Relaxed structures: MoPt3

In MoPt3, every Mo atom was replaced by Nb, Ta or W. Each began in the structure of MoPt3, and the atoms and the lattice relaxed within its symmetry.

MoPt3 (P4/mmm), relaxed in LDA (Quantum ESPRESSO):
{"group": "P4/mmm", "cell": {"a": 2.725, "c": 7.898}, "sites": [["Mo", "1a", 0, 0, 0], ["Pt", "1b", 0, 0, 0.5], ["Pt", "2h", 0.5, 0.5, 0.2405]]}

MoPt3 (P4/mmm), relaxed in MS-PBEl (VASP):
{"group": "P4/mmm", "cell": {"a": 2.736, "c": 7.964}, "sites": [["Mo", "1a", 0, 0, 0], ["Pt", "1b", 0, 0, 0.5], ["Pt", "2h", 0.5, 0.5, 0.2417]]}

MoPt3 (P4/mmm), relaxed in optB88-vdW (CP2K):
{"group": "P4/mmm", "cell": {"a": 2.781, "c": 8.069}, "sites": [["Mo", "1a", 0, 0, 0], ["Pt", "1b", 0, 0, 0.5], ["Pt", "2h", 0.5, 0.5, 0.2394]]}

NbPt3 (P4/mmm), relaxed in HSE06 (our DFT code):
{"group": "P4/mmm", "cell": {"a": 2.789, "c": 8.014}, "sites": [["Nb", "1a", 0, 0, 0], ["Pt", "1b", 0, 0, 0.5], ["Pt", "2h", 0.5, 0.5, 0.2417]]}

NbPt3 (P4/mmm), relaxed in optB88-vdW (CP2K):
{"group": "P4/mmm", "cell": {"a": 2.822, "c": 8.098}, "sites": [["Nb", "1a", 0, 0, 0], ["Pt", "1b", 0, 0, 0.5], ["Pt", "2h", 0.5, 0.5, 0.2428]]}

TaPt3 (P4/mmm), relaxed in LDA (Quantum ESPRESSO):
{"group": "P4/mmm", "cell": {"a": 2.771, "c": 7.903}, "sites": [["Pt", "1b", 0, 0, 0.5], ["Pt", "2h", 0.5, 0.5, 0.2435], ["Ta", "1a", 0, 0, 0]]}

TaPt3 (P4/mmm), relaxed in r2SCAN (our DFT code):
{"group": "P4/mmm", "cell": {"a": 2.806, "c": 8.008}, "sites": [["Pt", "1b", 0, 0, 0.5], ["Pt", "2h", 0.5, 0.5, 0.2421], ["Ta", "1a", 0, 0, 0]]}

TaPt3 (P4/mmm), relaxed in MS-PBEl (VASP):
{"group": "P4/mmm", "cell": {"a": 2.783, "c": 7.963}, "sites": [["Pt", "1b", 0, 0, 0.5], ["Pt", "2h", 0.5, 0.5, 0.2441], ["Ta", "1a", 0, 0, 0]]}

TaPt3 (P4/mmm), relaxed in HSE06 (our DFT code):
{"group": "P4/mmm", "cell": {"a": 2.805, "c": 7.962}, "sites": [["Pt", "1b", 0, 0, 0.5], ["Pt", "2h", 0.5, 0.5, 0.2407], ["Ta", "1a", 0, 0, 0]]}

TaPt3 (P4/mmm), relaxed in optB88-vdW (CP2K):
{"group": "P4/mmm", "cell": {"a": 2.832, "c": 8.046}, "sites": [["Pt", "1b", 0, 0, 0.5], ["Pt", "2h", 0.5, 0.5, 0.2409], ["Ta", "1a", 0, 0, 0]]}

WPt3 (P4/mmm), relaxed in PBEsol (our DFT code):
{"group": "P4/mmm", "cell": {"a": 2.757, "c": 7.926}, "sites": [["Pt", "1b", 0, 0, 0.5], ["Pt", "2h", 0.5, 0.5, 0.2396], ["W", "1a", 0, 0, 0]]}

WPt3 (P4/mmm), relaxed in LDA (Quantum ESPRESSO):
{"group": "P4/mmm", "cell": {"a": 2.739, "c": 7.878}, "sites": [["Pt", "1b", 0, 0, 0.5], ["Pt", "2h", 0.5, 0.5, 0.2403], ["W", "1a", 0, 0, 0]]}

WPt3 (P4/mmm), relaxed in HSE06 (our DFT code):
{"group": "P4/mmm", "cell": {"a": 2.763, "c": 7.942}, "sites": [["Pt", "1b", 0, 0, 0.5], ["Pt", "2h", 0.5, 0.5, 0.2376], ["W", "1a", 0, 0, 0]]}

WPt3 (P4/mmm), relaxed in optB88-vdW (CP2K):
{"group": "P4/mmm", "cell": {"a": 2.796, "c": 8.025}, "sites": [["Pt", "1b", 0, 0, 0.5], ["Pt", "2h", 0.5, 0.5, 0.238], ["W", "1a", 0, 0, 0]]}

NbPt3 (P4/mmm), held on the lattice of MoPt3, relaxed in HSE06 (our DFT code):
{"group": "P4/mmm", "cell": {"a": 2.738, "c": 8.008}, "sites": [["Nb", "1a", 0, 0, 0], ["Pt", "1b", 0, 0, 0.5], ["Pt", "2h", 0.5, 0.5, 0.2432]]}

NbPt3 (P4/mmm), held on the lattice of MoPt3, relaxed in optB88-vdW (CP2K):
{"group": "P4/mmm", "cell": {"a": 2.781, "c": 8.069}, "sites": [["Nb", "1a", 0, 0, 0], ["Pt", "1b", 0, 0, 0.5], ["Pt", "2h", 0.5, 0.5, 0.2437]]}
